Relaxed structures: YSc4AlN6

One point defect at a time was put into YSc4AlN6: N vacancy (site 4 of 4); Sc vacancy (site 2 of 2); Al-on-Sc antisite (site 2 of 2). The perfect cell has 24 atoms. Its lattice was held, and the atoms relaxed.

YSc4AlN6 (P2/m), relaxed in PBEsol (our DFT code):
{"group": "P2/m", "cell": {"a": 5.497, "b": 3.17, "c": 7.778, "beta": 90.37}, "sites": [["Al", "1f", 0, 0.5, 0.5], ["N", "1b", 0, 0.5, 0], ["N", "1d", 0.5, 0, 0], ["N", "2m", 0.1483, 0, 0.6614], ["N", "2n", 0.3231, 0.5, 0.3252], ["Sc", "2m", 0.1647, 0, 0.1665], ["Sc", "2n", 0.3292, 0.5, 0.8353], ["Y", "1g", 0.5, 0, 0.5]]}

YSc4AlN6 (P2/m), relaxed in SG4 (VASP):
{"group": "P2/m", "cell": {"a": 5.496, "b": 3.171, "c": 7.78, "beta": 90.36}, "sites": [["Al", "1f", 0, 0.5, 0.5], ["N", "1b", 0, 0.5, 0], ["N", "1d", 0.5, 0, 0], ["N", "2m", 0.1482, 0, 0.6609], ["N", "2n", 0.323, 0.5, 0.3257], ["Sc", "2m", 0.1648, 0, 0.1666], ["Sc", "2n", 0.3292, 0.5, 0.8351], ["Y", "1g", 0.5, 0, 0.5]]}

A neutral N vacancy (site 4 of 4) in YSc4AlN6 (P2/m), 24-atom cell, relaxed in r2SCAN (our DFT code):
{"group": "C2/m", "cell": {"a": 11.068, "b": 6.377, "c": 9.558, "beta": 125.09}, "sites": [["Al", "4i", 0.2382, 0, 0.484], ["N", "2b", 0, 0.5, 0], ["N", "4e", 0.25, 0.25, 0], ["N", "4i", 0.0044, 0.5, 0.6789], ["N", "4i", 0.0076, 0, 0.3273], ["N", "8j", 0.2433, 0.2456, 0.3393], ["Sc", "4i", 0.2448, 0.5, 0.8307], ["Sc", "4i", 0.2458, 0.5, 0.1625], ["Sc", "8j", 0.0023, 0.2579, 0.1718], ["Y", "4h", 0, 0.2489, 0.5]]}

A neutral N vacancy (site 4 of 4) in YSc4AlN6 (P2/m), 24-atom cell, relaxed in PBEsol (our DFT code):
{"group": "C2/m", "cell": {"a": 10.993, "b": 6.34, "c": 9.495, "beta": 125.0}, "sites": [["Al", "4i", 0.2408, 0, 0.4882], ["N", "2b", 0, 0.5, 0], ["N", "4e", 0.25, 0.25, 0], ["N", "4i", 0.0039, 0.5, 0.6789], ["N", "4i", 0.0058, 0, 0.326], ["N", "8j", 0.2432, 0.2465, 0.3386], ["Sc", "4i", 0.2445, 0.5, 0.8297], ["Sc", "4i", 0.2464, 0.5, 0.1628], ["Sc", "8j", 0.0017, 0.2574, 0.1708], ["Y", "4h", 0, 0.2484, 0.5]]}

A neutral Sc vacancy (site 2 of 2) in YSc4AlN6 (P2/m), 24-atom cell, spin-polarized, relaxed in r2SCAN (our DFT code):
23
Lattice="0 -6.377 0 5.5341 -3.1885 -0.0139 -0.0196 3.1885 7.821" pbc="T T T"
N 5.529 -7.971 -0.008
Sc 3.65 -7.971 1.17
Sc 0.869 -3.144 1.243
Sc 0.869 -0.045 1.243
N 1.886 -1.594 2.447
N 1.421 -4.783 2.708
N 4.858 -6.429 2.818
N 4.858 -3.137 2.818
Y 2.759 -6.358 3.811
Y 2.759 -3.207 3.811
Al 5.483 -4.783 4.016
Al 5.469 -1.594 4.028
N 3.799 -4.783 5.179
N 0.843 -3.138 5.19
N 3.74 -1.594 5.248
N 0.843 -0.05 5.19
Sc 1.806 -4.783 6.469
Sc 4.591 -3.162 6.545
Sc 4.591 -0.027 6.545
Sc 1.868 -1.594 6.576
N 2.704 -3.287 7.729
N 2.704 0.098 7.729
N 0.082 1.594 7.712

A neutral Sc vacancy (site 2 of 2) in YSc4AlN6 (P2/m), 24-atom cell, spin-polarized, relaxed in PBEsol (our DFT code):
23
Lattice="0 -6.3402 0 5.4966 -3.1701 -0.0178 -0.0251 3.1701 7.7784" pbc="T T T"
N 5.483 -7.925 -0.005
Sc 3.627 -7.925 1.192
Sc 0.856 -3.138 1.254
Sc 0.856 -0.032 1.254
N 1.83 -1.585 2.461
N 1.479 -4.755 2.658
N 4.802 -6.403 2.783
N 4.802 -3.107 2.783
Y 2.758 -6.318 3.791
Y 2.758 -3.192 3.791
Al 5.462 -4.755 3.914
Al 5.452 -1.585 3.967
N 3.763 -4.755 5.173
N 0.834 -3.134 5.164
N 3.688 -1.585 5.241
N 0.834 -0.036 5.164
Sc 1.792 -4.755 6.43
Sc 4.552 -3.147 6.51
Sc 1.84 -1.585 6.527
Sc 4.552 -0.023 6.51
N 2.677 -3.269 7.694
N 2.677 0.098 7.694
N 0.074 1.585 7.671

A neutral Al-on-Sc antisite (site 2 of 2) in YSc4AlN6 (P2/m), 24-atom cell, relaxed in r2SCAN (our DFT code):
24
Lattice="0 -6.377 0 5.5341 -3.1885 -0.0139 -0.0196 3.1885 7.821" pbc="T T T"
N 5.511 -7.971 0.006
N 2.788 -6.367 -0.006
N 2.788 -3.198 -0.006
N 5.383 -4.783 0.088
Al 3.502 -4.783 0.966
Sc 3.711 -7.971 1.28
Sc 0.868 -3.197 1.332
Sc 0.868 0.009 1.332
N 2.11 -4.783 2.294
N 1.768 -1.594 2.555
N 4.842 -6.48 2.797
N 4.842 -3.085 2.797
Y 2.773 -6.335 3.847
Y 2.773 -3.23 3.847
Al 0.02 -1.594 3.802
Al 5.347 -1.594 4.062
N 0.846 -3.214 5.23
N 0.846 0.026 5.23
N 3.69 -4.783 5.298
N 3.736 -1.594 5.259
Sc 4.583 -3.196 6.517
Sc 1.754 -1.594 6.456
Sc 4.583 0.008 6.517
Sc 1.816 1.594 6.527

A neutral Al-on-Sc antisite (site 2 of 2) in YSc4AlN6 (P2/m), 24-atom cell, relaxed in PBEsol (our DFT code):
24
Lattice="0 -6.3402 0 5.4966 -3.1701 -0.0178 -0.0251 3.1701 7.7784" pbc="T T T"
N 5.481 -7.925 -0.003
N 2.773 -6.329 -0.008
N 2.773 -3.181 -0.008
N 5.387 -4.755 0.059
Al 3.519 -4.755 1.015
Sc 3.683 -7.925 1.281
Sc 0.868 -3.176 1.315
Sc 0.868 0.006 1.315
N 2.058 -4.755 2.3
N 1.776 -1.585 2.518
N 4.78 -6.423 2.744
N 4.78 -3.087 2.744
Y 2.736 -6.306 3.831
Al 5.475 -4.755 3.811
Y 2.736 -3.204 3.831
Al 5.324 -1.585 4.02
N 3.686 -4.755 5.247
N 0.83 -3.193 5.194
N 3.699 -1.585 5.23
N 0.83 0.023 5.194
Sc 1.753 -1.585 6.44
Sc 4.548 -3.177 6.484
Sc 4.548 0.007 6.484
Sc 1.791 1.585 6.5

A neutral Al-on-Sc antisite (site 2 of 2) in YSc4AlN6 (P2/m), 24-atom cell, relaxed in SG4 (VASP):
24
Lattice="0 -6.342 0 5.4962 -3.171 -0.0174 -0.0246 3.171 7.7798" pbc="T T T"
N 5.482 -7.928 -0.004
N 2.774 -6.329 -0.008
N 2.774 -3.184 -0.008
N 5.388 -4.757 0.059
Al 3.524 -4.757 1.023
Sc 3.684 -7.928 1.285
Sc 0.869 -3.177 1.317
Sc 0.869 0.006 1.317
N 2.058 -4.757 2.304
N 1.779 -1.586 2.519
N 4.777 -6.422 2.744
N 4.777 -3.091 2.744
Y 2.733 -6.309 3.832
Al 5.465 -4.757 3.82
Y 2.733 -3.204 3.832
Al 5.324 -1.586 4.02
N 3.694 -4.757 5.239
N 0.829 -3.196 5.189
N 3.698 -1.586 5.226
N 0.829 0.025 5.189
Sc 1.756 -1.586 6.443
Sc 4.548 -3.178 6.485
Sc 4.548 0.007 6.485
Sc 1.788 1.585 6.502
